Relaxed structures: Ca3Al2O6

In Ca3Al2O6, one O atom in 30 (next to 1 Al) was replaced by P, S or Se. All runs used one cell of 55 atoms, in which the atoms and the lattice relaxed.

Ca3Al2O6 (I4/mmm), relaxed in r2SCAN (our DFT code):
{"group": "I4/mmm", "cell": {"a": 3.655, "c": 18.89}, "sites": [["Al", "4e", 0, 0, 0.3975], ["Ca", "2a", 0, 0, 0], ["Ca", "4e", 0, 0, 0.1829], ["O", "4e", 0, 0, 0.3031], ["O", "8g", 0, 0.5, 0.0832]]}

Ca3Al2O6 (I4/mmm), relaxed in SG4 (VASP):
{"group": "I4/mmm", "cell": {"a": 3.655, "c": 18.843}, "sites": [["Al", "4e", 0, 0, 0.3977], ["Ca", "2a", 0, 0, 0], ["Ca", "4e", 0, 0, 0.1828], ["O", "4e", 0, 0, 0.3028], ["O", "8g", 0, 0.5, 0.083]]}

Ca3Al2O6 (I4/mmm), relaxed in r2SCAN+D3(BJ)-ATM (our DFT code):
{"group": "I4/mmm", "cell": {"a": 3.645, "c": 18.831}, "sites": [["Al", "4e", 0, 0, 0.3976], ["Ca", "2a", 0, 0, 0], ["Ca", "4e", 0, 0, 0.1829], ["O", "4e", 0, 0, 0.3031], ["O", "8g", 0, 0.5, 0.0831]]}

P substituting for O (next to 1 Al) in Ca3Al2O6 (I4/mmm), 1 in 30, spin-polarized, relaxed in r2SCAN (our DFT code):
{"group": "I4", "cell": {"a": 8.211, "c": 19.271}, "sites": [["Al", "2a", 0, 0, 0.2089], ["Al", "2a", 0, 0, 0.4037], ["Al", "8c", 0.1016, 0.309, 0.902], ["Al", "8c", 0.1047, 0.2997, 0.6988], ["Ca", "2a", 0, 0, 0.6172], ["Ca", "2a", 0, 0, 0.7965], ["Ca", "2a", 0, 0, 0.9593], ["Ca", "8c", 0.1018, 0.3005, 0.301], ["Ca", "8c", 0.106, 0.2974, 0.4843], ["Ca", "8c", 0.108, 0.32, 0.1154], ["O", "2a", 0, 0, 0.4972], ["O", "4b", 0, 0.5, 0.2093], ["O", "4b", 0, 0.5, 0.3753], ["O", "8c", 0.0961, 0.7986, 0.7182], ["O", "8c", 0.0977, 0.8009, 0.3841], ["O", "8c", 0.1004, 0.3231, 0.9945], ["O", "8c", 0.1014, 0.7979, 0.2254], ["O", "8c", 0.102, 0.8001, 0.8852], ["O", "8c", 0.1064, 0.2911, 0.6052], ["P", "2a", 0, 0, 0.092]]}

P substituting for O (next to 1 Al) in Ca3Al2O6 (I4/mmm), 1 in 30, spin-polarized, relaxed in PBEsol (our DFT code):
{"group": "I4", "cell": {"a": 8.205, "c": 19.173}, "sites": [["Al", "2a", 0, 0, 0.2089], ["Al", "2a", 0, 0, 0.4038], ["Al", "8c", 0.1014, 0.309, 0.9019], ["Al", "8c", 0.1048, 0.2997, 0.6988], ["Ca", "2a", 0, 0, 0.617], ["Ca", "2a", 0, 0, 0.7961], ["Ca", "2a", 0, 0, 0.9589], ["Ca", "8c", 0.1018, 0.3002, 0.301], ["Ca", "8c", 0.1058, 0.2975, 0.4846], ["Ca", "8c", 0.108, 0.3195, 0.1153], ["O", "2a", 0, 0, 0.4979], ["O", "4b", 0, 0.5, 0.2087], ["O", "4b", 0, 0.5, 0.3744], ["O", "8c", 0.0961, 0.7985, 0.7186], ["O", "8c", 0.0978, 0.8009, 0.384], ["O", "8c", 0.1, 0.3241, 0.9952], ["O", "8c", 0.1012, 0.7978, 0.2258], ["O", "8c", 0.102, 0.8002, 0.8853], ["O", "8c", 0.1071, 0.2903, 0.6046], ["P", "2a", 0, 0, 0.0914]]}

P substituting for O (next to 1 Al) in Ca3Al2O6 (I4/mmm), 1 in 30, spin-polarized, relaxed in r2SCAN+D3(BJ)-ATM (our DFT code):
{"group": "I4", "cell": {"a": 8.189, "c": 19.203}, "sites": [["Al", "2a", 0, 0, 0.2089], ["Al", "2a", 0, 0, 0.4037], ["Al", "8c", 0.1016, 0.3087, 0.9018], ["Al", "8c", 0.1047, 0.2997, 0.6989], ["Ca", "2a", 0, 0, 0.6173], ["Ca", "2a", 0, 0, 0.7966], ["Ca", "2a", 0, 0, 0.9594], ["Ca", "8c", 0.1016, 0.3007, 0.301], ["Ca", "8c", 0.106, 0.2977, 0.4843], ["Ca", "8c", 0.1076, 0.3197, 0.1155], ["O", "2a", 0, 0, 0.4974], ["O", "4b", 0, 0.5, 0.2099], ["O", "4b", 0, 0.5, 0.3755], ["O", "8c", 0.0962, 0.7987, 0.7181], ["O", "8c", 0.0979, 0.8009, 0.384], ["O", "8c", 0.1004, 0.3223, 0.9946], ["O", "8c", 0.1014, 0.798, 0.2254], ["O", "8c", 0.1019, 0.8002, 0.8849], ["O", "8c", 0.1064, 0.292, 0.6051], ["P", "2a", 0, 0, 0.0919]]}

S substituting for O (next to 1 Al) in Ca3Al2O6 (I4/mmm), 1 in 30, relaxed in r2SCAN (our DFT code):
{"group": "I4", "cell": {"a": 8.199, "c": 19.208}, "sites": [["Al", "2a", 0, 0, 0.2085], ["Al", "2a", 0, 0, 0.4034], ["Al", "8c", 0.1014, 0.3075, 0.9021], ["Al", "8c", 0.1039, 0.2997, 0.6985], ["Ca", "2a", 0, 0, 0.6171], ["Ca", "2a", 0, 0, 0.7972], ["Ca", "2a", 0, 0, 0.9627], ["Ca", "8c", 0.1015, 0.3008, 0.3008], ["Ca", "8c", 0.1042, 0.2979, 0.4841], ["Ca", "8c", 0.1058, 0.3154, 0.1156], ["O", "2a", 0, 0, 0.497], ["O", "4b", 0, 0.5, 0.2106], ["O", "4b", 0, 0.5, 0.3762], ["O", "8c", 0.0969, 0.7989, 0.7181], ["O", "8c", 0.0984, 0.8008, 0.3837], ["O", "8c", 0.1001, 0.3193, 0.9948], ["O", "8c", 0.101, 0.7987, 0.2239], ["O", "8c", 0.1013, 0.8006, 0.8851], ["O", "8c", 0.1059, 0.2926, 0.6049], ["S", "2a", 0, 0, 0.0941]]}

S substituting for O (next to 1 Al) in Ca3Al2O6 (I4/mmm), 1 in 30, relaxed in PBEsol (our DFT code):
{"group": "I4", "cell": {"a": 8.193, "c": 19.112}, "sites": [["Al", "2a", 0, 0, 0.2087], ["Al", "2a", 0, 0, 0.4032], ["Al", "8c", 0.1013, 0.3074, 0.9021], ["Al", "8c", 0.104, 0.2994, 0.6985], ["Ca", "2a", 0, 0, 0.6166], ["Ca", "2a", 0, 0, 0.7969], ["Ca", "2a", 0, 0, 0.9624], ["Ca", "8c", 0.1014, 0.3008, 0.3008], ["Ca", "8c", 0.1037, 0.298, 0.4843], ["Ca", "8c", 0.1061, 0.3149, 0.1155], ["O", "2a", 0, 0, 0.4974], ["O", "4b", 0, 0.5, 0.2099], ["O", "4b", 0, 0.5, 0.3761], ["O", "8c", 0.0967, 0.7987, 0.7186], ["O", "8c", 0.0989, 0.801, 0.3834], ["O", "8c", 0.1002, 0.3204, 0.9956], ["O", "8c", 0.1009, 0.7987, 0.2241], ["O", "8c", 0.1011, 0.8007, 0.8853], ["O", "8c", 0.1065, 0.2911, 0.6042], ["S", "2a", 0, 0, 0.0937]]}

S substituting for O (next to 1 Al) in Ca3Al2O6 (I4/mmm), 1 in 30, relaxed in r2SCAN+D3(BJ)-ATM (our DFT code):
{"group": "I4", "cell": {"a": 8.178, "c": 19.139}, "sites": [["Al", "2a", 0, 0, 0.2087], ["Al", "2a", 0, 0, 0.4033], ["Al", "8c", 0.1014, 0.3073, 0.9019], ["Al", "8c", 0.1039, 0.2997, 0.6986], ["Ca", "2a", 0, 0, 0.6171], ["Ca", "2a", 0, 0, 0.7973], ["Ca", "2a", 0, 0, 0.9629], ["Ca", "8c", 0.1015, 0.301, 0.3007], ["Ca", "8c", 0.1042, 0.2981, 0.4841], ["Ca", "8c", 0.1057, 0.3153, 0.1156], ["O", "2a", 0, 0, 0.4971], ["O", "4b", 0, 0.5, 0.211], ["O", "4b", 0, 0.5, 0.3765], ["O", "8c", 0.0969, 0.7989, 0.7181], ["O", "8c", 0.0985, 0.8009, 0.3836], ["O", "8c", 0.1002, 0.3186, 0.9949], ["O", "8c", 0.101, 0.7988, 0.2239], ["O", "8c", 0.1012, 0.8006, 0.8849], ["O", "8c", 0.1058, 0.293, 0.6048], ["S", "2a", 0, 0, 0.0941]]}

Se substituting for O (next to 1 Al) in Ca3Al2O6 (I4/mmm), 1 in 30, relaxed in r2SCAN (our DFT code):
{"group": "I4", "cell": {"a": 8.21, "c": 19.305}, "sites": [["Al", "2a", 0, 0, 0.2109], ["Al", "2a", 0, 0, 0.4037], ["Al", "8c", 0.1017, 0.3095, 0.902], ["Al", "8c", 0.1051, 0.2997, 0.6988], ["Ca", "2a", 0, 0, 0.6171], ["Ca", "2a", 0, 0, 0.7962], ["Ca", "2a", 0, 0, 0.9585], ["Ca", "8c", 0.1021, 0.3008, 0.3011], ["Ca", "8c", 0.1058, 0.2971, 0.4844], ["Ca", "8c", 0.1087, 0.3208, 0.1151], ["O", "2a", 0, 0, 0.497], ["O", "4b", 0, 0.5, 0.2087], ["O", "4b", 0, 0.5, 0.3749], ["O", "8c", 0.096, 0.7984, 0.7184], ["O", "8c", 0.0977, 0.801, 0.384], ["O", "8c", 0.1005, 0.324, 0.9943], ["O", "8c", 0.101, 0.7982, 0.2257], ["O", "8c", 0.102, 0.8003, 0.8853], ["O", "8c", 0.107, 0.29, 0.6053], ["Se", "2a", 0, 0, 0.092]]}

Se substituting for O (next to 1 Al) in Ca3Al2O6 (I4/mmm), 1 in 30, relaxed in PBEsol (our DFT code):
{"group": "I4", "cell": {"a": 8.205, "c": 19.208}, "sites": [["Al", "2a", 0, 0, 0.2112], ["Al", "2a", 0, 0, 0.4036], ["Al", "8c", 0.1015, 0.3095, 0.9021], ["Al", "8c", 0.1052, 0.2995, 0.6987], ["Ca", "2a", 0, 0, 0.6167], ["Ca", "2a", 0, 0, 0.7958], ["Ca", "2a", 0, 0, 0.9581], ["Ca", "8c", 0.1023, 0.3005, 0.3011], ["Ca", "8c", 0.1054, 0.2969, 0.4846], ["Ca", "8c", 0.1092, 0.3206, 0.1149], ["O", "2a", 0, 0, 0.4975], ["O", "4b", 0, 0.5, 0.2076], ["O", "4b", 0, 0.5, 0.3742], ["O", "8c", 0.0959, 0.7982, 0.719], ["O", "8c", 0.098, 0.801, 0.3837], ["O", "8c", 0.1003, 0.3254, 0.995], ["O", "8c", 0.1008, 0.798, 0.2261], ["O", "8c", 0.1019, 0.8003, 0.8856], ["O", "8c", 0.1076, 0.288, 0.6047], ["Se", "2a", 0, 0, 0.0916]]}

Se substituting for O (next to 1 Al) in Ca3Al2O6 (I4/mmm), 1 in 30, relaxed in SG4 (VASP):
{"group": "I4", "cell": {"a": 8.209, "c": 19.245}, "sites": [["Al", "2a", 0, 0, 0.2112], ["Al", "2a", 0, 0, 0.4036], ["Al", "8c", 0.1016, 0.309, 0.9019], ["Al", "8c", 0.105, 0.2997, 0.6988], ["Ca", "2a", 0, 0, 0.6171], ["Ca", "2a", 0, 0, 0.796], ["Ca", "2a", 0, 0, 0.9586], ["Ca", "8c", 0.1021, 0.3008, 0.3011], ["Ca", "8c", 0.1053, 0.2974, 0.4844], ["Ca", "8c", 0.1086, 0.3199, 0.1153], ["O", "2a", 0, 0, 0.4974], ["O", "4b", 0, 0.5, 0.2089], ["O", "4b", 0, 0.5, 0.3749], ["O", "8c", 0.0962, 0.7984, 0.7185], ["O", "8c", 0.098, 0.8011, 0.3838], ["O", "8c", 0.1003, 0.3234, 0.9948], ["O", "8c", 0.1009, 0.7981, 0.2257], ["O", "8c", 0.1017, 0.8003, 0.8851], ["O", "8c", 0.107, 0.2899, 0.6049], ["Se", "2a", 0, 0, 0.0918]]}

Se substituting for O (next to 1 Al) in Ca3Al2O6 (I4/mmm), 1 in 30, relaxed in r2SCAN+D3(BJ)-ATM (our DFT code):
{"group": "I4", "cell": {"a": 8.189, "c": 19.236}, "sites": [["Al", "2a", 0, 0, 0.2111], ["Al", "2a", 0, 0, 0.4036], ["Al", "8c", 0.1017, 0.3092, 0.9019], ["Al", "8c", 0.1051, 0.2998, 0.6989], ["Ca", "2a", 0, 0, 0.6173], ["Ca", "2a", 0, 0, 0.7963], ["Ca", "2a", 0, 0, 0.9587], ["Ca", "8c", 0.1021, 0.3009, 0.3011], ["Ca", "8c", 0.1057, 0.2972, 0.4843], ["Ca", "8c", 0.1084, 0.3206, 0.1151], ["O", "2a", 0, 0, 0.4972], ["O", "4b", 0, 0.5, 0.2092], ["O", "4b", 0, 0.5, 0.375], ["O", "8c", 0.0961, 0.7985, 0.7183], ["O", "8c", 0.0978, 0.801, 0.3839], ["O", "8c", 0.1004, 0.3233, 0.9944], ["O", "8c", 0.101, 0.7982, 0.2258], ["O", "8c", 0.1019, 0.8003, 0.885], ["O", "8c", 0.107, 0.2905, 0.6052], ["Se", "2a", 0, 0, 0.092]]}
